Relaxed structures: ThTc2Si2

In strained ThTc2Si2, one Si atom in 10 was replaced by Ga, Ge or Sn. All runs used one cell of 25 atoms, in which the atoms and the lattice normal to the strained plane relaxed.

Ga substituting for Si in ThTc2Si2 (I4/mmm), under +1.6% of biaxial strain in the (001) plane (on the ordered crystal's own axes), 1 in 10, relaxed in PBEsol:
{"group": "I4", "cell": {"a": 9.522, "c": 9.671}, "sites": [["Ga", "2a", 0, 0, 0.4183], ["Si", "2a", 0, 0, 0.1597], ["Si", "8c", 0.1014, 0.6981, 0.9318], ["Si", "8c", 0.1016, 0.6991, 0.6706], ["Tc", "4b", 0, 0.5, 0.0519], ["Tc", "8c", 0.0997, 0.2013, 0.5544], ["Tc", "8c", 0.1003, 0.2012, 0.0473], ["Th", "2a", 0, 0, 0.8013], ["Th", "8c", 0.1012, 0.6979, 0.3001]]}

Ge substituting for Si in ThTc2Si2 (I4/mmm), under +1.6% of biaxial strain in the (001) plane (on the ordered crystal's own axes), 1 in 10, relaxed in PBEsol:
{"group": "I4", "cell": {"a": 9.522, "c": 9.684}, "sites": [["Ge", "2a", 0, 0, 0.423], ["Si", "2a", 0, 0, 0.1606], ["Si", "8c", 0.1004, 0.6998, 0.6703], ["Si", "8c", 0.1006, 0.6989, 0.9317], ["Tc", "4b", 0, 0.5, 0.0512], ["Tc", "8c", 0.1003, 0.2012, 0.5526], ["Tc", "8c", 0.1006, 0.2014, 0.0486], ["Th", "2a", 0, 0, 0.8023], ["Th", "8c", 0.1003, 0.6984, 0.2997]]}

Sn substituting for Si in ThTc2Si2 (I4/mmm), under +1.6% of biaxial strain in the (001) plane (on the ordered crystal's own axes), 1 in 10, relaxed in PBEsol:
{"group": "I4", "cell": {"a": 9.522, "c": 9.832}, "sites": [["Si", "2a", 0, 0, 0.148], ["Si", "8c", 0.1016, 0.6976, 0.9307], ["Si", "8c", 0.1034, 0.6972, 0.6729], ["Sn", "2a", 0, 0, 0.417], ["Tc", "4b", 0, 0.5, 0.0517], ["Tc", "8c", 0.1008, 0.2027, 0.0448], ["Tc", "8c", 0.1021, 0.208, 0.5612], ["Th", "2a", 0, 0, 0.7988], ["Th", "8c", 0.1027, 0.6923, 0.2985]]}

Sn substituting for Si in ThTc2Si2 (I4/mmm), under +1.6% of biaxial strain in the (001) plane (on the ordered crystal's own axes), 1 in 10, relaxed in r2SCAN:
{"group": "I4", "cell": {"a": 9.522, "c": 9.992}, "sites": [["Si", "2a", 0, 0, 0.1478], ["Si", "8c", 0.1016, 0.6978, 0.9318], ["Si", "8c", 0.1036, 0.6975, 0.6722], ["Sn", "2a", 0, 0, 0.418], ["Tc", "4b", 0, 0.5, 0.052], ["Tc", "8c", 0.1008, 0.2026, 0.045], ["Tc", "8c", 0.102, 0.2085, 0.5612], ["Th", "2a", 0, 0, 0.7983], ["Th", "8c", 0.103, 0.6918, 0.2978]]}
